Computed properties of Mg2Pb3S3Se2 (R-3m)

The starting structure is that of PbS (Fm-3m), with 2/5 of the Pb replaced by Mg and 2/5 of the S replaced by Se in one ordered arrangement.

The geometry is from HSE06 (our DFT code, 420 eV cutoff) under symmetry constraints. Values from r2SCAN (our DFT code) follow a separate relaxation.

Computing times, on virtual CPUs of a shared AMD EPYC server
Method | k-points | One run
HSE06 (our DFT code) | 7×7×7 | 78 s on 12 CPUs
HSE06 (VASP) | 4×4×4 | not given
r2SCAN (our DFT code) | 7×7×7 | 71 s on 1 CPU
rSCAN (VASP) | 7×7×7 | not given
M08-HX (VASP) | 4×4×4 | not given
One run is the wall time to compute the 10-atom cell from scratch, at fixed geometry with those k-points, plus any analysis of its bands, orbitals and charges, which differs between methods. Semilocal runs correct the energies, forces and stresses of HSE06 (VASP) for a coarse k-mesh, and a single run's time leaves them out.

Spin-orbit coupling is left out of the properties listed below, though the crystal holds Pb. The formation energy's elemental references include the S8 molecule. For the thermal conductivity, force constants were fitted to randomly displaced supercells, with k-meshes of their own, for the phonons' Boltzmann equation with three-phonon, four-phonon and isotope scattering. The crystal is perfect, ordered and at its 0 K volume, and conduction and scattering by electrons are left out. With r2SCAN or PBEsol, half of about 90 measured crystals came within a fifth and nine in ten within a factor of 2, not counting the softest and most anharmonic, for which no value is given. Heat that tunnels between modes is added, by Wigner's formula. A random alloy can conduct several times less than an ordered one, and tens of times less if its masses differ widely.

The crystal is trigonal (R-3m). Its primitive cell in fractional coordinates:
a, b, c = 4.054, 4.054, 17.044 Å; α, β, γ = 90°, 96.83°, 120°
Mg 0.2065 0.6033 0.8098
Mg 0.7935 0.3967 0.1902
S 0 0.5 0.5
S 0.406 0.703 0.109
S 0.594 0.297 0.891
Se 0.8146 0.9073 0.7219
Se 0.1854 0.0927 0.2781
Pb 0.4038 0.2019 0.6057
Pb 0.5962 0.7981 0.3943
Pb 0 0 0

Band gap (eV): HSE06 gives 1.04, r2SCAN gives 0.85
Formation energy (eV/atom): HSE06 gives −0.891, r2SCAN gives −0.987
Volume per atom (Å³): HSE06 gives 24.03, r2SCAN gives 24.12
Mean lattice thermal conductivity at 300 K (W/(m K)): r2SCAN gives 1.02

In HSE06 the gap is indirect; the valence edge is mainly S p, Pb s and Se p. M08-HX typically makes a semiconductor's gap 2.1 eV too wide. The hybrid M08-HX in the program VASP disagrees on the band gap, giving 3.09 eV. SOGGA typically makes a semiconductor's gap 1.2 eV too narrow. SOGGA in the program VASP disagrees on the band gap, giving 0.33 eV.

At 0 K, PBEsol in our DFT code finds no imaginary vibration at the zone centre.